Relaxed structures: GeSeTe

In GeSeTe, every Se atom was replaced by O or Po. Each began in the structure of GeSeTe, and the atoms and the lattice relaxed within its symmetry.

GeSeTe (P21/m), relaxed in LDA (GPAW):
{"group": "P2_1/m", "cell": {"a": 5.911, "b": 3.859, "c": 6.717, "beta": 104.32}, "sites": [["Ge", "2e", 0.0037, 0.75, 0.2134], ["Se", "2e", 0.2542, 0.75, 0.9568], ["Te", "2e", 0.316, 0.25, 0.48]]}
